Relaxed structures: Mg2Cd4S4TeSe

Superlattices of Mg2Cd4S4TeSe and Mg2Zn4S4TeSe were built with (001) interfaces. Each has n planes of Cd and then n of Zn, and n was varied. Indices refer to the conventional cell of the ordered crystal (Cm). Each stands free: its atoms and lattice relaxed, so the two kinds of layer share one in-plane lattice. The two pure crystals are given unstrained, in the same structure.

Mg2Cd4S4TeSe (Cm), relaxed in r2SCAN (VASP):
{"group": "Cm", "cell": {"a": 22.009, "b": 4.217, "c": 7.29, "beta": 109.25}, "sites": [["Cd", "2a", 0.3301, 0, 0.9958], ["Cd", "2a", 0.3322, 0.5, 0.4989], ["Cd", "2a", 0.491, 0.5, 0.005], ["Cd", "2a", 0.4941, 0, 0.4815], ["Mg", "2a", 0.1725, 0, 0.5041], ["Mg", "2a", 0.1799, 0.5, 0.0144], ["S", "2a", 0.2074, 0, 0.8716], ["S", "2a", 0.2082, 0.5, 0.3771], ["S", "2a", 0.3693, 0.5, 0.8713], ["S", "2a", 0.3711, 0, 0.3683], ["Se", "2a", 0.0473, 0, 0.3819], ["Te", "2a", 0.047, 0.5, 0.8802]]}

Mg2Zn2Cd2S4TeSe (Cm), 1 + 1 superlattice, relaxed in PBEsol (VASP):
{"group": "Cm", "cell": {"a": 21.19, "b": 4.086, "c": 7.098, "beta": 109.52}, "sites": [["Cd", "2a", 0.0073, 0.5, 0.4942], ["Cd", "2a", 0.1646, 0, 0.8395], ["Mg", "2a", 0.3196, 0, 0.6515], ["Mg", "2a", 0.3274, 0.5, 0.1583], ["S", "2a", 0.1282, 0, 0.1496], ["S", "2a", 0.1327, 0.5, 0.6141], ["S", "2a", 0.2846, 0.5, 0.4446], ["S", "2a", 0.2913, 0, 0.96], ["Se", "2a", 0.4559, 0.5, 0.273], ["Te", "2a", 0.4599, 0, 0.807], ["Zn", "2a", 0.0114, 0, 0.0257], ["Zn", "2a", 0.1672, 0.5, 0.3322]]}

Mg2Zn2Cd2S4TeSe (Cm), 2 + 2 superlattice, relaxed in r2SCAN (VASP):
{"group": "Cm", "cell": {"a": 21.328, "b": 4.103, "c": 14.262, "beta": 109.32}, "sites": [["Cd", "2a", 0.0042, 0.5, 0.2511], ["Cd", "2a", 0.0087, 0, 0.5009], ["Cd", "2a", 0.1636, 0, 0.2395], ["Cd", "2a", 0.1691, 0.5, 0.5094], ["Mg", "2a", 0.3185, 0, 0.9922], ["Mg", "2a", 0.3208, 0, 0.4939], ["Mg", "2a", 0.3242, 0.5, 0.2448], ["Mg", "2a", 0.3313, 0.5, 0.7521], ["S", "2a", 0.1278, 0, 0.048], ["S", "2a", 0.1294, 0.5, 0.3184], ["S", "2a", 0.1301, 0.5, 0.8166], ["S", "2a", 0.1329, 0, 0.5826], ["S", "2a", 0.2828, 0.5, 0.059], ["S", "2a", 0.2859, 0, 0.8096], ["S", "2a", 0.2905, 0, 0.311], ["S", "2a", 0.2943, 0.5, 0.5678], ["Se", "2a", 0.4513, 0.5, 0.309], ["Se", "2a", 0.4643, 0.5, 0.8127], ["Te", "2a", 0.456, 0, 0.5757], ["Te", "2a", 0.4578, 0, 0.0473], ["Zn", "2a", 0.0113, 0, 0.9917], ["Zn", "2a", 0.0123, 0.5, 0.7661], ["Zn", "2a", 0.1654, 0.5, 0.993], ["Zn", "2a", 0.1675, 0, 0.7576]]}

Mg2Zn2Cd2S4TeSe (Cm), 2 + 2 superlattice, relaxed in PBEsol (VASP):
{"group": "Cm", "cell": {"a": 21.209, "b": 4.084, "c": 14.186, "beta": 109.34}, "sites": [["Cd", "2a", 0.0045, 0.5, 0.2511], ["Cd", "2a", 0.0083, 0, 0.5016], ["Cd", "2a", 0.1635, 0, 0.2397], ["Cd", "2a", 0.1686, 0.5, 0.509], ["Mg", "2a", 0.3184, 0, 0.9918], ["Mg", "2a", 0.3198, 0, 0.4933], ["Mg", "2a", 0.3244, 0.5, 0.2446], ["Mg", "2a", 0.3317, 0.5, 0.7525], ["S", "2a", 0.1282, 0, 0.0486], ["S", "2a", 0.1295, 0.5, 0.3181], ["S", "2a", 0.1305, 0.5, 0.8164], ["S", "2a", 0.1324, 0, 0.5818], ["S", "2a", 0.2825, 0.5, 0.0587], ["S", "2a", 0.2855, 0, 0.8088], ["S", "2a", 0.2901, 0, 0.3104], ["S", "2a", 0.2937, 0.5, 0.5678], ["Se", "2a", 0.4523, 0.5, 0.3097], ["Se", "2a", 0.4651, 0.5, 0.8131], ["Te", "2a", 0.4557, 0, 0.5762], ["Te", "2a", 0.4581, 0, 0.0473], ["Zn", "2a", 0.0119, 0, 0.9925], ["Zn", "2a", 0.013, 0.5, 0.7666], ["Zn", "2a", 0.1653, 0.5, 0.9931], ["Zn", "2a", 0.1673, 0, 0.7571]]}

Mg2Zn4S4TeSe (Cm), relaxed in r2SCAN (VASP):
{"group": "Cm", "cell": {"a": 20.78, "b": 4.0, "c": 6.914, "beta": 109.38}, "sites": [["Mg", "2a", 0.1706, 0, 0.5016], ["Mg", "2a", 0.1809, 0.5, 0.0146], ["S", "2a", 0.2155, 0.5, 0.3863], ["S", "2a", 0.2159, 0, 0.8771], ["S", "2a", 0.3703, 0.5, 0.8723], ["S", "2a", 0.3704, 0, 0.3683], ["Se", "2a", 0.0372, 0, 0.3722], ["Te", "2a", 0.0402, 0.5, 0.8733], ["Zn", "2a", 0.335, 0, 0.9997], ["Zn", "2a", 0.3357, 0.5, 0.5042], ["Zn", "2a", 0.4886, 0.5, 0.002], ["Zn", "2a", 0.4897, 0, 0.4784]]}

Mg2Zn4S4TeSe (Cm), relaxed in PBEsol (VASP):
{"group": "Cm", "cell": {"a": 20.707, "b": 3.981, "c": 6.881, "beta": 109.34}, "sites": [["Mg", "2a", 0.1701, 0, 0.5014], ["Mg", "2a", 0.1812, 0.5, 0.0158], ["S", "2a", 0.2162, 0.5, 0.3882], ["S", "2a", 0.2165, 0, 0.8776], ["S", "2a", 0.3702, 0, 0.3681], ["S", "2a", 0.3703, 0.5, 0.8721], ["Se", "2a", 0.0364, 0, 0.3713], ["Te", "2a", 0.0402, 0.5, 0.8727], ["Zn", "2a", 0.3353, 0, 0.9998], ["Zn", "2a", 0.3361, 0.5, 0.5044], ["Zn", "2a", 0.4884, 0.5, 0.0008], ["Zn", "2a", 0.4891, 0, 0.4777]]}
